Ba2Mn3F10 (C2/m)

The starting structure is that of Ba2Zn3F10 (C2/m), with Zn replaced by Mn.

Method
VASP relaxed the atoms and the lattice in PBE+U, with PBE PAW potentials (F, Mn_pv, Ba_sv_GW), a 520 eV cutoff, Gaussian smearing of 0.05 eV, U = 3.9 eV on Mn d and 4×4×3 k-points along the computed cell's own vectors. r2SCAN was run once at that geometry, with no U, from the same starting spins. The spins are collinear and spin–orbit coupling is left out, so no moment has an orbital part. An atom's moment is the part within a sphere round it, so the atoms' moments needn't add up to the cell's. In a test, such moments on V to Ni lay typically 0.2 to 0.4 μB from measured ordered moments. In a test, a search of spin orders like the one below ended with antiparallel spins for three in four known antiferromagnets, and with parallel ones for seven in eight ferromagnets.

Computing times, on virtual CPUs of a shared Intel Xeon server
Method | k-points | Work | Runs | Total CPU time
PBE+U (VASP) | 4×4×3 | 1 cell of 30 atoms, relaxed | 6 | 31 h
r2SCAN (VASP) | 4×4×3 | 1 cell of 30 atoms, fixed geometry | 1 | 17 h
A total includes any relaxation, mostly from another method's geometry, and further runs for band edges, spin states, other properties or references, whose cells and meshes can differ.

A machine-learned potential finds that the relaxed structure, once disturbed, distorts and gains about 6 meV per atom or more. The PBE+U formation energy is against the pure elements, each relaxed by the same method but with no U on Mn. It includes the fitted corrections of Wang et al. (2021) that the Materials Project uses: −0.462 eV for each F and −1.668 eV for each Mn. In a test on known compounds, such values lay typically 0.05 eV per atom from measured enthalpies, and over 0.18 in one case of ten. It doesn't show whether the crystal is stable against other compounds.

Structure
The crystal is monoclinic (C2/m). Its 30-atom cell in extended XYZ format, in Å:
30
Lattice="9.6431 -3.162 0.0862 9.6431 3.162 0.0862 -2.9227 0 7.4859" pbc="T T T"
F 0.456 0 5.583
F 15.907 0 2.075
F 11.753 1.442 0.389
F 4.611 -1.442 7.269
F 4.611 1.442 7.269
F 11.753 -1.442 0.389
F 8.182 1.694 3.829
F 8.182 -1.694 3.829
F -0.157 0 1.355
F 16.521 0 6.304
F 9.261 0 1.523
F 7.102 0 6.135
F 3.799 0 2.245
F 12.565 0 5.413
F 4.822 -1.581 0.043
F 4.822 1.581 0.043
F 11.19 1.611 3.68
F 5.174 -1.611 3.978
F 5.174 1.611 3.978
F 11.19 -1.611 3.68
Mn 9.643 1.512 0.086
Mn 9.643 -1.512 0.086
Mn 3.354 0 0.215
Mn 13.009 0 7.443
Mn 0.129 0 3.43
Mn 16.234 0 4.229
Ba 6.587 0 2.212
Ba 9.776 0 5.446
Ba 3.424 0 5.129
Ba 12.94 0 2.529

Spin moments in μB, in the same order of atoms:
PBE+U: 0.00 0.00 0.04 −0.04 0.00 0.00 0.00 0.00 −0.02 0.02 0.00 0.00 0.03 −0.03 0.00 0.00 −0.02 0.02 0.02 −0.02 4.67 −4.67 4.66 −4.66 −4.67 4.67 0.00 0.00 0.00 0.00
r2SCAN: 0.00 0.00 0.06 −0.06 0.00 0.00 0.00 0.00 −0.03 0.03 0.00 0.00 0.04 −0.04 0.00 0.00 −0.03 0.03 0.03 −0.03 4.61 −4.61 4.59 −4.59 −4.61 4.61 0.00 0.00 0.00 0.00

Results
Net spin moment of the 30-atom cell: PBE+U gives 0.00 μB, r2SCAN gives 0.00 μB
Formation energy: PBE+U gives −3.446 eV/atom
Volume: PBE+U gives 15.27 Å³ per atom

In PBE+U the state given has antiparallel spins that cancel, and a gap at the computed k-points. Its spins started with sizes of 5 μB on Mn. The crystal was first relaxed from a start with parallel spins, and two other patterns of signs were then tried at that geometry. The lower lay 11 meV per atom of Mn below the first state, so it was relaxed in its turn and is the one given. The first had parallel spins, with a net moment of 30.00 μB for this cell. An order that wasn't tried may lie lower. The relaxation kept the symmetry of the atoms and their starting spins. Any distortions of under 0.02 Å were then averaged out.